Relaxed structures: Rb2PdF2Cl2

One point defect at a time was put into Rb2PdF2Cl2: Cl interstitial; Pd interstitial. The perfect cell has 28 atoms. Its lattice was held, and the atoms relaxed.

Rb2PdF2Cl2 (Cmmm), relaxed in r2SCAN:
{"group": "Cmmm", "cell": {"a": 8.192, "b": 10.634, "c": 3.957}, "sites": [["Cl", "4h", 0.2181, 0, 0.5], ["F", "4j", 0, 0.3134, 0.5], ["Pd", "2c", 0, 0.5, 0.5], ["Rb", "4e", 0.25, 0.25, 0]]}

Rb2PdF2Cl2 (Cmmm), relaxed in PBEsol:
{"group": "Cmmm", "cell": {"a": 8.18, "b": 10.494, "c": 3.952}, "sites": [["Cl", "4h", 0.2205, 0, 0.5], ["F", "4j", 0, 0.3118, 0.5], ["Pd", "2c", 0, 0.5, 0.5], ["Rb", "4e", 0.25, 0.25, 0]]}

A neutral Cl interstitial in Rb2PdF2Cl2 (Cmmm), 28-atom cell, spin-polarized, relaxed in r2SCAN:
{"group": "Immm", "cell": {"a": 8.192, "b": 10.634, "c": 15.829}, "sites": [["Cl", "2a", 0, 0, 0], ["Cl", "8m", 0.2139, 0.5, 0.3543], ["Cl", "8m", 0.2183, 0.5, 0.1202], ["F", "8l", 0, 0.1859, 0.1477], ["F", "8l", 0, 0.1868, 0.3789], ["Pd", "4i", 0, 0, 0.1538], ["Pd", "4i", 0, 0, 0.378], ["Rb", "8k", 0.25, 0.25, 0.25], ["Rb", "8n", 0.2498, 0.2571, 0.5]]}

A neutral Cl interstitial in Rb2PdF2Cl2 (Cmmm), 28-atom cell, spin-polarized, relaxed in PBEsol:
{"group": "Immm", "cell": {"a": 8.18, "b": 10.494, "c": 15.808}, "sites": [["Cl", "2a", 0, 0, 0], ["Cl", "8m", 0.2162, 0.5, 0.3544], ["Cl", "8m", 0.2207, 0.5, 0.1204], ["F", "8l", 0, 0.188, 0.1478], ["F", "8l", 0, 0.1884, 0.379], ["Pd", "4i", 0, 0, 0.1531], ["Pd", "4i", 0, 0, 0.3777], ["Rb", "8k", 0.25, 0.25, 0.25], ["Rb", "8n", 0.2493, 0.2568, 0.5]]}

A neutral Pd interstitial in Rb2PdF2Cl2 (Cmmm), 28-atom cell, spin-polarized, relaxed in r2SCAN:
{"group": "Immm", "cell": {"a": 8.192, "b": 10.634, "c": 15.829}, "sites": [["Cl", "8m", 0.2054, 0.5, 0.3873], ["Cl", "8m", 0.2177, 0.5, 0.1303], ["F", "8l", 0, 0.1864, 0.3728], ["F", "8l", 0, 0.1933, 0.1217], ["Pd", "2b", 0, 0.5, 0.5], ["Pd", "4i", 0, 0, 0.1155], ["Pd", "4i", 0, 0, 0.3716], ["Rb", "8k", 0.25, 0.25, 0.25], ["Rb", "8n", 0.24, 0.263, 0]]}

A neutral Pd interstitial in Rb2PdF2Cl2 (Cmmm), 28-atom cell, spin-polarized, relaxed in PBEsol:
{"group": "Immm", "cell": {"a": 8.18, "b": 10.494, "c": 15.808}, "sites": [["Cl", "8m", 0.2076, 0.5, 0.3901], ["Cl", "8m", 0.2199, 0.5, 0.1314], ["F", "8l", 0, 0.1883, 0.371], ["F", "8l", 0, 0.194, 0.1191], ["Pd", "2b", 0, 0.5, 0.5], ["Pd", "4i", 0, 0, 0.1114], ["Pd", "4i", 0, 0, 0.3699], ["Rb", "8k", 0.25, 0.25, 0.25], ["Rb", "8n", 0.2417, 0.2647, 0]]}
